Relaxed structures: In4Al3PAs6

In In4Al3PAs6, every In atom was replaced by Ga or Sb. Each began in the structure of In4Al3PAs6, and the atoms and the lattice relaxed within its symmetry.

In4Al3PAs6 (R3m), relaxed in PBEsol (VASP):
{"group": "R3m", "cell": {"a": 4.156, "c": 71.445}, "sites": [["Al", "3a", 0, 0, 0.3226], ["Al", "3a", 0, 0, 0.7487], ["Al", "3a", 0, 0, 0.8941], ["As", "3a", 0, 0, 0.1429], ["As", "3a", 0, 0, 0.2883], ["As", "3a", 0, 0, 0.4257], ["As", "3a", 0, 0, 0.5711], ["As", "3a", 0, 0, 0.7144], ["As", "3a", 0, 0, 0.8598], ["In", "3a", 0, 0, 0.0341], ["In", "3a", 0, 0, 0.1796], ["In", "3a", 0, 0, 0.4626], ["In", "3a", 0, 0, 0.608], ["P", "3a", 0, 0, 0.9983]]}

Ga4Al3PAs6 (R3m), relaxed in r2SCAN (VASP):
{"group": "R3m", "cell": {"a": 3.989, "c": 68.392}, "sites": [["Al", "3a", 0, 0, 0.1067], ["Al", "3a", 0, 0, 0.2506], ["Al", "3a", 0, 0, 0.6774], ["As", "3a", 0, 0, 0.1426], ["As", "3a", 0, 0, 0.2865], ["As", "3a", 0, 0, 0.4281], ["As", "3a", 0, 0, 0.572], ["As", "3a", 0, 0, 0.7133], ["As", "3a", 0, 0, 0.8573], ["Ga", "3a", 0, 0, 0.3922], ["Ga", "3a", 0, 0, 0.5361], ["Ga", "3a", 0, 0, 0.8215], ["Ga", "3a", 0, 0, 0.9655], ["P", "3a", 0, 0, 0.0002]]}

Ga4Al3PAs6 (R3m), relaxed in PBEsol (VASP):
{"group": "R3m", "cell": {"a": 3.988, "c": 68.369}, "sites": [["Al", "3a", 0, 0, 0.3227], ["Al", "3a", 0, 0, 0.7493], ["Al", "3a", 0, 0, 0.8933], ["As", "3a", 0, 0, 0.1427], ["As", "3a", 0, 0, 0.2867], ["As", "3a", 0, 0, 0.4281], ["As", "3a", 0, 0, 0.572], ["As", "3a", 0, 0, 0.7134], ["As", "3a", 0, 0, 0.8573], ["Ga", "3a", 0, 0, 0.0345], ["Ga", "3a", 0, 0, 0.1785], ["Ga", "3a", 0, 0, 0.464], ["Ga", "3a", 0, 0, 0.6079], ["P", "3a", 0, 0, 0.9999]]}

Sb4Al3PAs6 (R3m), unstable to distortion according to a learned potential, relaxed in PBEsol (VASP):
{"group": "R3m", "cell": {"a": 3.944, "c": 87.172}, "sites": [["Al", "3a", 0, 0, 0.322], ["Al", "3a", 0, 0, 0.7469], ["Al", "3a", 0, 0, 0.8939], ["As", "3a", 0, 0, 0.1428], ["As", "3a", 0, 0, 0.2924], ["As", "3a", 0, 0, 0.4223], ["As", "3a", 0, 0, 0.5689], ["As", "3a", 0, 0, 0.7178], ["As", "3a", 0, 0, 0.8645], ["P", "3a", 0, 0, 0.9947], ["Sb", "3a", 0, 0, 0.0344], ["Sb", "3a", 0, 0, 0.1812], ["Sb", "3a", 0, 0, 0.4592], ["Sb", "3a", 0, 0, 0.6091]]}

Ga4Al3PAs6 (R3m), held on the lattice of In4Al3PAs6, relaxed in r2SCAN (VASP):
{"group": "R3m", "cell": {"a": 4.162, "c": 71.625}, "sites": [["Al", "3a", 0, 0, 0.3226], ["Al", "3a", 0, 0, 0.7493], ["Al", "3a", 0, 0, 0.8933], ["As", "3a", 0, 0, 0.1427], ["As", "3a", 0, 0, 0.2867], ["As", "3a", 0, 0, 0.4279], ["As", "3a", 0, 0, 0.5719], ["As", "3a", 0, 0, 0.7134], ["As", "3a", 0, 0, 0.8574], ["Ga", "3a", 0, 0, 0.0345], ["Ga", "3a", 0, 0, 0.1785], ["Ga", "3a", 0, 0, 0.4639], ["Ga", "3a", 0, 0, 0.6078], ["P", "3a", 0, 0, 0]]}

Ga4Al3PAs6 (R3m), held on the lattice of In4Al3PAs6, relaxed in PBEsol (VASP):
{"group": "R3m", "cell": {"a": 4.157, "c": 71.427}, "sites": [["Al", "3a", 0, 0, 0.3226], ["Al", "3a", 0, 0, 0.7493], ["Al", "3a", 0, 0, 0.8933], ["As", "3a", 0, 0, 0.1427], ["As", "3a", 0, 0, 0.2867], ["As", "3a", 0, 0, 0.4279], ["As", "3a", 0, 0, 0.572], ["As", "3a", 0, 0, 0.7133], ["As", "3a", 0, 0, 0.8573], ["Ga", "3a", 0, 0, 0.0345], ["Ga", "3a", 0, 0, 0.1785], ["Ga", "3a", 0, 0, 0.4639], ["Ga", "3a", 0, 0, 0.6079], ["P", "3a", 0, 0, 0]]}
